Relaxed structures: HfPtSi

Biaxial strain was applied to HfPtSi in the (001) plane. Positive strain is tensile. The atoms and the rest of the lattice relaxed, so that the only stress is the imposed one.

HfPtSi (Pnma), +1.2% biaxial strain in the (001) plane, relaxed in PBEsol (VASP):
{"group": "Pnma", "cell": {"a": 6.603, "b": 3.911, "c": 7.431}, "sites": [["Hf", "4c", 0.024, 0.25, 0.822], ["Pt", "4c", 0.1448, 0.25, 0.4366], ["Si", "4c", 0.2393, 0.75, 0.6224]]}

HfPtSi (Pnma), +2.4% biaxial strain in the (001) plane, relaxed in PBEsol (VASP):
{"group": "Pnma", "cell": {"a": 6.682, "b": 3.958, "c": 7.372}, "sites": [["Hf", "4c", 0.0222, 0.25, 0.821], ["Pt", "4c", 0.1445, 0.25, 0.4375], ["Si", "4c", 0.2394, 0.75, 0.6216]]}

HfPtSi (Pnma), +3.6% biaxial strain in the (001) plane, relaxed in PBEsol (VASP):
{"group": "Pnma", "cell": {"a": 6.76, "b": 4.004, "c": 7.315}, "sites": [["Hf", "4c", 0.0202, 0.25, 0.82], ["Pt", "4c", 0.1444, 0.25, 0.4383], ["Si", "4c", 0.2396, 0.75, 0.6206]]}

HfPtSi (Pnma), +3.6% biaxial strain in the (001) plane, other dimensions held, relaxed in PBEsol (VASP):
{"group": "Pnma", "cell": {"a": 6.76, "b": 4.004, "c": 7.494}, "sites": [["Hf", "4c", 0.0223, 0.25, 0.8204], ["Pt", "4c", 0.1444, 0.25, 0.4369], ["Si", "4c", 0.2396, 0.75, 0.621]]}
